Relaxed structures: Hf6Zr2CN7

In Hf6Zr2CN7, one N atom in 14 (site 5 of 5) was replaced by B, O or P. All runs used one cell of 32 atoms, in which the atoms and the lattice relaxed.

Hf6Zr2CN7 (Pmmm), relaxed in r2SCAN:
{"group": "Pmmm", "cell": {"a": 4.551, "b": 4.553, "c": 9.132}, "sites": [["C", "1g", 0, 0.5, 0.5], ["Hf", "1c", 0, 0, 0.5], ["Hf", "1f", 0.5, 0.5, 0], ["Hf", "2r", 0, 0.5, 0.2551], ["Hf", "2s", 0.5, 0, 0.2474], ["N", "1b", 0.5, 0, 0], ["N", "1d", 0.5, 0, 0.5], ["N", "1e", 0, 0.5, 0], ["N", "2q", 0, 0, 0.2526], ["N", "2t", 0.5, 0.5, 0.2452], ["Zr", "1a", 0, 0, 0], ["Zr", "1h", 0.5, 0.5, 0.5]]}

Hf6Zr2CN7 (Pmmm), relaxed in PBEsol:
{"group": "Pmmm", "cell": {"a": 4.524, "b": 4.526, "c": 9.074}, "sites": [["C", "1g", 0, 0.5, 0.5], ["Hf", "1c", 0, 0, 0.5], ["Hf", "1f", 0.5, 0.5, 0], ["Hf", "2r", 0, 0.5, 0.2536], ["Hf", "2s", 0.5, 0, 0.2481], ["N", "1b", 0.5, 0, 0], ["N", "1d", 0.5, 0, 0.5], ["N", "1e", 0, 0.5, 0], ["N", "2q", 0, 0, 0.2523], ["N", "2t", 0.5, 0.5, 0.2462], ["Zr", "1a", 0, 0, 0], ["Zr", "1h", 0.5, 0.5, 0.5]]}

Hf6Zr2CN7 (Pmmm), relaxed in HSE06:
{"group": "Pmmm", "cell": {"a": 4.541, "b": 4.544, "c": 9.118}, "sites": [["C", "1g", 0, 0.5, 0.5], ["Hf", "1c", 0, 0, 0.5], ["Hf", "1f", 0.5, 0.5, 0], ["Hf", "2r", 0, 0.5, 0.2551], ["Hf", "2s", 0.5, 0, 0.2469], ["N", "1b", 0.5, 0, 0], ["N", "1d", 0.5, 0, 0.5], ["N", "1e", 0, 0.5, 0], ["N", "2q", 0, 0, 0.2523], ["N", "2t", 0.5, 0.5, 0.2456], ["Zr", "1a", 0, 0, 0], ["Zr", "1h", 0.5, 0.5, 0.5]]}

Hf6Zr2CN7 (Pmmm), relaxed in HISS:
{"group": "Pmmm", "cell": {"a": 4.531, "b": 4.534, "c": 9.098}, "sites": [["C", "1g", 0, 0.5, 0.5], ["Hf", "1c", 0, 0, 0.5], ["Hf", "1f", 0.5, 0.5, 0], ["Hf", "2r", 0, 0.5, 0.2557], ["Hf", "2s", 0.5, 0, 0.2467], ["N", "1b", 0.5, 0, 0], ["N", "1d", 0.5, 0, 0.5], ["N", "1e", 0, 0.5, 0], ["N", "2q", 0, 0, 0.2522], ["N", "2t", 0.5, 0.5, 0.2454], ["Zr", "1a", 0, 0, 0], ["Zr", "1h", 0.5, 0.5, 0.5]]}

B substituting for N (site 5 of 5) in Hf6Zr2CN7 (Pmmm), 1 in 14, relaxed in r2SCAN:
{"group": "Fmmm", "cell": {"a": 9.142, "b": 9.15, "c": 18.321}, "sites": [["B", "4a", 0, 0, 0], ["C", "8f", 0.25, 0.25, 0.25], ["Hf", "8d", 0.25, 0, 0.25], ["Hf", "8h", 0, 0.2478, 0], ["Hf", "8i", 0, 0, 0.1239], ["Hf", "8i", 0, 0, 0.3767], ["Hf", "16j", 0.25, 0.25, 0.1276], ["N", "4b", 0, 0, 0.5], ["N", "8e", 0.25, 0.25, 0], ["N", "8i", 0, 0, 0.2517], ["N", "16m", 0, 0.2474, 0.3767], ["N", "16n", 0.2478, 0, 0.3732], ["Zr", "8c", 0, 0.25, 0.25], ["Zr", "8g", 0.2487, 0, 0]]}

B substituting for N (site 5 of 5) in Hf6Zr2CN7 (Pmmm), 1 in 14, relaxed in PBEsol:
{"group": "Fmmm", "cell": {"a": 9.088, "b": 9.093, "c": 18.202}, "sites": [["B", "4a", 0, 0, 0], ["C", "8f", 0.25, 0.25, 0.25], ["Hf", "8d", 0.25, 0, 0.25], ["Hf", "8h", 0, 0.2494, 0], ["Hf", "8i", 0, 0, 0.1249], ["Hf", "8i", 0, 0, 0.3762], ["Hf", "16j", 0.25, 0.25, 0.1268], ["N", "4b", 0, 0, 0.5], ["N", "8e", 0.25, 0.25, 0], ["N", "8i", 0, 0, 0.2515], ["N", "16m", 0, 0.2481, 0.3764], ["N", "16n", 0.2485, 0, 0.3735], ["Zr", "8c", 0, 0.25, 0.25], ["Zr", "8g", 0.25, 0, 0.5]]}

B substituting for N (site 5 of 5) in Hf6Zr2CN7 (Pmmm), 1 in 14, relaxed in HSE06:
{"group": "Fmmm", "cell": {"a": 9.124, "b": 9.132, "c": 18.296}, "sites": [["B", "4a", 0, 0, 0], ["C", "8f", 0.25, 0.25, 0.25], ["Hf", "8d", 0.25, 0, 0.25], ["Hf", "8h", 0, 0.2482, 0], ["Hf", "8i", 0, 0, 0.124], ["Hf", "8i", 0, 0, 0.3768], ["Hf", "16j", 0.25, 0.25, 0.1276], ["N", "4b", 0, 0, 0.5], ["N", "8e", 0.25, 0.25, 0], ["N", "8i", 0, 0, 0.2517], ["N", "16m", 0, 0.2475, 0.3765], ["N", "16n", 0.2479, 0, 0.3734], ["Zr", "8c", 0, 0.25, 0.25], ["Zr", "8g", 0.2489, 0, 0]]}

B substituting for N (site 5 of 5) in Hf6Zr2CN7 (Pmmm), 1 in 14, relaxed in HISS:
{"group": "Fmmm", "cell": {"a": 9.105, "b": 9.112, "c": 18.258}, "sites": [["B", "4a", 0, 0, 0], ["C", "8f", 0.25, 0.25, 0.25], ["Hf", "8d", 0.25, 0, 0.25], ["Hf", "8h", 0, 0.2476, 0], ["Hf", "8i", 0, 0, 0.1236], ["Hf", "8i", 0, 0, 0.3769], ["Hf", "16j", 0.25, 0.25, 0.1278], ["N", "4b", 0, 0, 0.5], ["N", "8e", 0.25, 0.25, 0], ["N", "8i", 0, 0, 0.2517], ["N", "16m", 0, 0.2471, 0.3765], ["N", "16n", 0.2475, 0, 0.3734], ["Zr", "8c", 0, 0.25, 0.25], ["Zr", "8g", 0.2483, 0, 0]]}

O substituting for N (site 5 of 5) in Hf6Zr2CN7 (Pmmm), 1 in 14, relaxed in r2SCAN:
{"group": "Fmmm", "cell": {"a": 9.112, "b": 9.123, "c": 18.244}, "sites": [["C", "8f", 0.25, 0.25, 0.25], ["Hf", "8d", 0.25, 0, 0.25], ["Hf", "8h", 0, 0.2379, 0.5], ["Hf", "8i", 0, 0, 0.1297], ["Hf", "8i", 0, 0, 0.3744], ["Hf", "16j", 0.25, 0.25, 0.1267], ["N", "4b", 0, 0, 0.5], ["N", "8e", 0.25, 0.25, 0], ["N", "8i", 0, 0, 0.2495], ["N", "16m", 0, 0.2471, 0.1219], ["N", "16n", 0.2478, 0, 0.1258], ["O", "4a", 0, 0, 0], ["Zr", "8c", 0, 0.25, 0.25], ["Zr", "8g", 0.2415, 0, 0.5]]}

O substituting for N (site 5 of 5) in Hf6Zr2CN7 (Pmmm), 1 in 14, relaxed in PBEsol:
{"group": "Fmmm", "cell": {"a": 9.055, "b": 9.063, "c": 18.134}, "sites": [["C", "8f", 0.25, 0.25, 0.25], ["Hf", "8d", 0.25, 0, 0.25], ["Hf", "8h", 0, 0.2398, 0.5], ["Hf", "8i", 0, 0, 0.129], ["Hf", "8i", 0, 0, 0.3744], ["Hf", "16j", 0.25, 0.25, 0.126], ["N", "4b", 0, 0, 0.5], ["N", "8e", 0.25, 0.25, 0], ["N", "8i", 0, 0, 0.2496], ["N", "16m", 0, 0.248, 0.1227], ["N", "16n", 0.2486, 0, 0.1259], ["O", "4a", 0, 0, 0], ["Zr", "8c", 0, 0.25, 0.25], ["Zr", "8g", 0.243, 0, 0.5]]}

O substituting for N (site 5 of 5) in Hf6Zr2CN7 (Pmmm), 1 in 14, relaxed in HSE06:
{"group": "Fmmm", "cell": {"a": 9.095, "b": 9.105, "c": 18.21}, "sites": [["C", "8f", 0.25, 0.25, 0.25], ["Hf", "8d", 0.25, 0, 0.25], ["Hf", "8h", 0, 0.2381, 0.5], ["Hf", "8i", 0, 0, 0.1297], ["Hf", "8i", 0, 0, 0.3745], ["Hf", "16j", 0.25, 0.25, 0.1267], ["N", "4b", 0, 0, 0.5], ["N", "8e", 0.25, 0.25, 0], ["N", "8i", 0, 0, 0.2494], ["N", "16m", 0, 0.2471, 0.1221], ["N", "16n", 0.2478, 0, 0.1256], ["O", "4a", 0, 0, 0], ["Zr", "8c", 0, 0.25, 0.25], ["Zr", "8g", 0.2406, 0, 0.5]]}

O substituting for N (site 5 of 5) in Hf6Zr2CN7 (Pmmm), 1 in 14, relaxed in HISS:
{"group": "Fmmm", "cell": {"a": 9.074, "b": 9.085, "c": 18.172}, "sites": [["C", "8f", 0.25, 0.25, 0.25], ["Hf", "8d", 0.25, 0, 0.25], ["Hf", "8h", 0, 0.2379, 0.5], ["Hf", "8i", 0, 0, 0.1298], ["Hf", "8i", 0, 0, 0.3746], ["Hf", "16j", 0.25, 0.25, 0.1272], ["N", "4b", 0, 0, 0.5], ["N", "8e", 0.25, 0.25, 0], ["N", "8i", 0, 0, 0.2494], ["N", "16m", 0, 0.2469, 0.1218], ["N", "16n", 0.2475, 0, 0.1254], ["O", "4a", 0, 0, 0], ["Zr", "8c", 0, 0.25, 0.25], ["Zr", "8g", 0.2403, 0, 0.5]]}

P substituting for N (site 5 of 5) in Hf6Zr2CN7 (Pmmm), 1 in 14, relaxed in r2SCAN:
{"group": "Fmmm", "cell": {"a": 9.21, "b": 9.21, "c": 18.43}, "sites": [["C", "8f", 0.25, 0.25, 0.25], ["Hf", "8c", 0, 0.25, 0.25], ["Hf", "8g", 0.2372, 0, 0.5], ["Hf", "8i", 0, 0, 0.1316], ["Hf", "8i", 0, 0, 0.374], ["Hf", "16j", 0.25, 0.25, 0.1279], ["N", "4b", 0, 0, 0.5], ["N", "8e", 0.25, 0.25, 0], ["N", "8i", 0, 0, 0.2525], ["N", "16m", 0, 0.248, 0.3724], ["N", "16n", 0.248, 0, 0.3764], ["P", "4a", 0, 0, 0], ["Zr", "8d", 0.25, 0, 0.25], ["Zr", "8h", 0, 0.2382, 0.5]]}

P substituting for N (site 5 of 5) in Hf6Zr2CN7 (Pmmm), 1 in 14, relaxed in PBEsol:
{"group": "Fmmm", "cell": {"a": 9.153, "b": 9.154, "c": 18.314}, "sites": [["C", "8f", 0.25, 0.25, 0.25], ["Hf", "8c", 0, 0.25, 0.25], ["Hf", "8g", 0.2369, 0, 0.5], ["Hf", "8i", 0, 0, 0.1322], ["Hf", "8i", 0, 0, 0.3738], ["Hf", "16j", 0.25, 0.25, 0.127], ["N", "4b", 0, 0, 0.5], ["N", "8e", 0.25, 0.25, 0], ["N", "8i", 0, 0, 0.2525], ["N", "16m", 0, 0.2485, 0.3727], ["N", "16n", 0.2486, 0, 0.376], ["P", "4a", 0, 0, 0], ["Zr", "8d", 0.25, 0, 0.25], ["Zr", "8h", 0, 0.2377, 0.5]]}

P substituting for N (site 5 of 5) in Hf6Zr2CN7 (Pmmm), 1 in 14, relaxed in HSE06:
{"group": "Fmmm", "cell": {"a": 9.189, "b": 9.194, "c": 18.4}, "sites": [["C", "8f", 0.25, 0.25, 0.25], ["Hf", "8d", 0.25, 0, 0.25], ["Hf", "8h", 0, 0.237, 0.5], ["Hf", "8i", 0, 0, 0.1315], ["Hf", "8i", 0, 0, 0.3743], ["Hf", "16j", 0.25, 0.25, 0.1279], ["N", "4b", 0, 0, 0.5], ["N", "8e", 0.25, 0.25, 0], ["N", "8i", 0, 0, 0.2524], ["N", "16m", 0, 0.2482, 0.3762], ["N", "16n", 0.2481, 0, 0.3725], ["P", "4a", 0, 0, 0], ["Zr", "8c", 0, 0.25, 0.25], ["Zr", "8g", 0.2379, 0, 0.5]]}

P substituting for N (site 5 of 5) in Hf6Zr2CN7 (Pmmm), 1 in 14, relaxed in HISS:
{"group": "Fmmm", "cell": {"a": 9.167, "b": 9.171, "c": 18.361}, "sites": [["C", "8f", 0.25, 0.25, 0.25], ["Hf", "8d", 0.25, 0, 0.25], ["Hf", "8h", 0, 0.2377, 0.5], ["Hf", "8i", 0, 0, 0.131], ["Hf", "8i", 0, 0, 0.3744], ["Hf", "16j", 0.25, 0.25, 0.1282], ["N", "4b", 0, 0, 0.5], ["N", "8e", 0.25, 0.25, 0], ["N", "8i", 0, 0, 0.2523], ["N", "16m", 0, 0.2478, 0.3761], ["N", "16n", 0.2477, 0, 0.3725], ["P", "4a", 0, 0, 0], ["Zr", "8c", 0, 0.25, 0.25], ["Zr", "8g", 0.2386, 0, 0.5]]}
